Relaxed structures: HfTa3WC5

One point defect at a time was put into HfTa3WC5: C vacancy (site 1 of 5); C vacancy (site 3 of 5); C vacancy (site 4 of 5). The perfect cell has 30 atoms. Its lattice was held, and the atoms relaxed.

HfTa3WC5 (Cm), relaxed in PBE (GPAW):
{"group": "Cm", "cell": {"a": 5.504, "b": 3.178, "c": 13.054, "beta": 98.08}, "sites": [["C", "2a", 0.0019, 0.5, 0.5052], ["C", "2a", 0.102, 0, 0.3059], ["C", "2a", 0.1971, 0.5, 0.0916], ["C", "2a", 0.2976, 0, 0.8935], ["C", "2a", 0.4012, 0.5, 0.7033], ["Hf", "2a", 0.4, 0, 0.1996], ["Ta", "2a", 0.2009, 0, 0.6029], ["Ta", "2a", 0.3021, 0.5, 0.4049], ["Ta", "2a", 0.4969, 0.5, 0.9926], ["W", "2a", 0.1004, 0.5, 0.8006]]}

A neutral C vacancy (site 1 of 5) in HfTa3WC5 (Cm), 30-atom cell, relaxed in PBE (GPAW):
29
Lattice="4.767 -2.7522 0 0 5.5045 0 -1.589 0.9174 12.9249" pbc="T T T"
Ta 4.646 -2.682 0.135
Ta 3.298 0.068 0.138
Ta 1.59 2.614 0.138
C 3.163 -1.826 1.346
C 1.587 0.894 1.347
C 0.019 3.684 1.347
W 1.596 -0.922 2.453
W 0 1.841 2.636
W 3.173 1.832 2.636
C 0.021 -0.012 3.82
C 3.156 -0.013 3.829
C 1.589 2.777 3.829
Ta 3.179 -1.835 5.141
Ta 1.584 0.917 5.139
Ta -0.002 3.674 5.139
C 1.58 -0.912 6.403
C 0 1.825 6.398
C 3.186 1.84 6.398
Ta -0.003 0.002 7.738
Ta 3.184 0.005 7.684
Ta 1.588 2.745 7.684
C 3.176 -1.834 8.985
C 1.59 0.916 8.985
C 0.002 3.669 8.985
Hf 1.644 -0.949 10.32
Hf 3.123 1.803 10.322
Hf 0 1.898 10.322
C 3.178 0.001 11.726
C 1.589 2.752 11.726

A neutral C vacancy (site 3 of 5) in HfTa3WC5 (Cm), 30-atom cell, relaxed in PBE (GPAW):
29
Lattice="4.767 -2.7522 0 0 5.5045 0 -1.589 0.9174 12.9249" pbc="T T T"
Ta 4.746 -2.74 0.092
Ta 3.193 0.004 0.091
Ta 1.593 2.737 0.091
C 3.185 -1.839 1.397
C 1.589 0.929 1.385
C -0.01 3.664 1.385
W 1.581 -0.913 2.48
W 0.009 1.84 2.619
W 3.178 1.824 2.619
C 0.028 -0.016 3.865
C 3.154 -0.017 3.866
C 1.592 2.782 3.866
Ta 3.255 -1.879 5.098
Ta 1.59 1.004 5.101
Ta -0.074 3.626 5.101
C 0 1.834 6.396
C 3.179 1.835 6.396
Ta -0.093 0.054 7.716
Ta 3.271 0.054 7.709
Ta 1.589 2.645 7.709
C 3.179 -1.835 8.955
C 1.589 0.919 8.956
C -0.002 3.668 8.956
Hf 1.592 -0.919 10.295
Hf 0 1.839 10.368
Hf 3.175 1.833 10.368
C 0.005 -0.003 11.747
C 3.171 -0.001 11.731
C 1.587 2.759 11.731

A neutral C vacancy (site 4 of 5) in HfTa3WC5 (Cm), 30-atom cell, relaxed in PBE (GPAW):
29
Lattice="4.767 -2.7522 0 0 5.5045 0 -1.589 0.9174 12.9249" pbc="T T T"
Ta 0.002 -0.001 0.104
Ta 3.177 0.001 0.114
Ta 1.588 2.752 0.114
C 3.22 -1.859 1.421
C 1.546 0.893 1.419
C 0 3.719 1.419
W 1.664 -0.961 2.549
W 3.1 1.787 2.545
W 0.002 1.926 2.545
C 3.179 -0.001 3.845
C 1.59 2.752 3.845
Ta 3.121 -1.802 5.14
Ta 1.649 0.952 5.141
Ta 0 3.601 5.141
C 1.58 -0.912 6.372
C 0 1.823 6.372
C 3.188 1.84 6.372
Ta -0.002 0.001 7.663
Ta 3.179 0 7.683
Ta 1.59 2.752 7.683
C 3.187 -1.84 8.966
C 1.581 0.913 8.968
C 0 3.679 8.968
Hf 1.588 -0.917 10.339
Hf 0 1.835 10.339
Hf 3.178 1.834 10.339
C -0.007 0.004 11.747
C 3.177 -0.007 11.746
C 1.595 2.756 11.746
